Tetragonal Mn2GeSiAs4 from first principles

Mn2GeSiAs4 was derived from Be2GeSiAs4 (I-4) by replacing Be by Mn.

How was it computed?
Structure relaxed by r2SCAN in our DFT code. Relaxed separately: PBEsol (our DFT code) and the machine-learned potential SevenNet-l3i5.

Computing times, on virtual CPUs of a shared AMD EPYC server
Method | k-points | One run
r2SCAN (our DFT code) | 10×10×10 | 2.6 min on 4 CPUs
r2SCAN (GPAW) | 10×10×10 | not given
PBEsol (our DFT code) | 10×10×10 | 3.4 min on 2 CPUs
LAK (VASP) | 10×10×10 | not given
HSE06 (our DFT code) | 5×5×5 | 76 s on 8 CPUs
SevenNet-l3i5 | n/a | under 1 s on 1 CPU
PBEsol+DMFT (w2dynamics) | 6×6×6 | not given
One run is the wall time to compute the 8-atom cell from scratch, at fixed geometry with those k-points, plus any analysis of its bands, orbitals and charges, which differs between methods. DMFT's k-points and times are for primitive cells, which can have fewer atoms, and one run covers its bands and all the iterations of its loop.

r2SCAN tends to overstate a metal's moments. The formation energy's elemental references include antiferromagnetic fcc Mn. Bulk Mn2GeSiAs4 was computed with parallel spins. At its relaxed geometry under PBEsol, the lower of two antiparallel starts ends about 195 meV per magnetic atom lower, so the moment, gap and stability given are not the ground state's. That test may not hold for r2SCAN, which finds much larger moments.

Where are the atoms?
The crystal is tetragonal (I-4). Its primitive cell in fractional coordinates:
a, b, c = 6.864, 6.864, 6.864 Å; α, β, γ = 129.75°, 129.75°, 73.81°
Mn 0 0 0
Mn 0.25 0.75 0.5
Si 0.75 0.25 0.5
Ge 0.5 0.5 0
As 0.8569 0.3717 0.9727
As 0.6283 0.601 0.4852
As 0.399 0.8843 0.0273
As 0.1157 0.1431 0.5148

What does the calculation predict?
Formation energy (eV/atom): r2SCAN gives −0.201, PBEsol gives 0.132, SevenNet-l3i5 gives 0.013
Spin moment per atom (μB): r2SCAN gives 1.25, PBEsol gives 1.01
Volume per atom (Å³): r2SCAN gives 23.31, PBEsol gives 22.09, SevenNet-l3i5 gives 23.68
Bulk modulus (GPa): SevenNet-l3i5 gives 66

It has no band gap in r2SCAN, and the states at the Fermi level are mainly As p and Mn d. Dynamical mean-field theory (PBEsol+DMFT in w2dynamics; U = 6 eV and J = 0.76 eV on Mn d; a static U of 2 eV on As p) describes the paramagnet at 600 K. Such results depend on U and J, and some true Mott insulators stay metals. The paramagnet is a bad metal, in which d electrons of Mn scatter too strongly to form quasiparticles, so it has no mass enhancement. It has unscreened d moments of up to 4.2 μB.

What is known of its stability?
At 0 K, SevenNet-l3i5 finds no imaginary vibration in a supercell of 64 atoms.